Monoclinic ZnPb2SnSe2S2 from first principles

This crystal was modelled from MgPb2SnSe4 (C2/m; itself made from PbSe by substitution) by making a 2 + 2 superlattice of Se and S (100) planes ({0001} on the underlying hexagonal axes), then replacing Mg by Zn.

The geometry is from PBEsol (VASP, 450 eV cutoff) under symmetry constraints. Single-point runs followed with the hybrid HSE06 (VASP). Values from the machine-learned potential PET-OMat-S follow a separate relaxation.

Computing times, on virtual CPUs of a shared AMD EPYC server
Method | k-points | One run
PBEsol (VASP) | 6×4×2 | not given
r2SCAN (GPAW) | 6×4×2 | 16 min on 8 CPUs
B1WC (VASP) | 3×2×1 | not given
HSE06 (VASP) | 3×2×1 | not given
PET-OMat-S | n/a | under 1 s on 1 CPU
One run is the wall time to compute the 16-atom cell from scratch, at fixed geometry with those k-points, plus any analysis of its bands, orbitals and charges, which differs between methods.

An atom moved by 1.0 Å as the cell relaxed, so its bonds may not be those that it was built with. Spin-orbit coupling is left out of the properties listed below, though the crystal holds Pb. The formation energy's elemental references include the S8 molecule.

data_ZnPb2SnSe2S2
_symmetry_space_group_name_H-M 'P21/m'
_symmetry_Int_Tables_number 11
_cell_length_a 6.685
_cell_length_b 4.103
_cell_length_c 15.369
_cell_angle_alpha 90
_cell_angle_beta 102.27
_cell_angle_gamma 90
loop_
_atom_site_label
_atom_site_fract_x
_atom_site_fract_y
_atom_site_fract_z
Zn1 0.3805 0.25 0.3175
S1 0.0608 0.25 0.3516
Se1 0.4857 0.25 0.1767
S2 0.4654 0.25 0.6058
Se2 0.0706 0.25 0.9072
Sn1 0.2254 0.25 0.7521
Pb1 0.2114 0.75 0.476
Pb2 0.2891 0.75 0.0208

At 0 K, PET-OMat-S finds no imaginary vibration in a supercell of 32 atoms.

Property | Method and value
Band gap (eV) | PBEsol gives 0.36, HSE06 gives 0.84
Formation energy (eV/atom) | PBEsol gives −0.478, PET-OMat-S gives −0.501
Volume per atom (Å³) | PBEsol gives 25.74, PET-OMat-S gives 28.05
Bulk modulus (GPa) | PET-OMat-S gives 21

In PBEsol the gap is indirect; the valence edge is mainly Se p, S p and Sn s.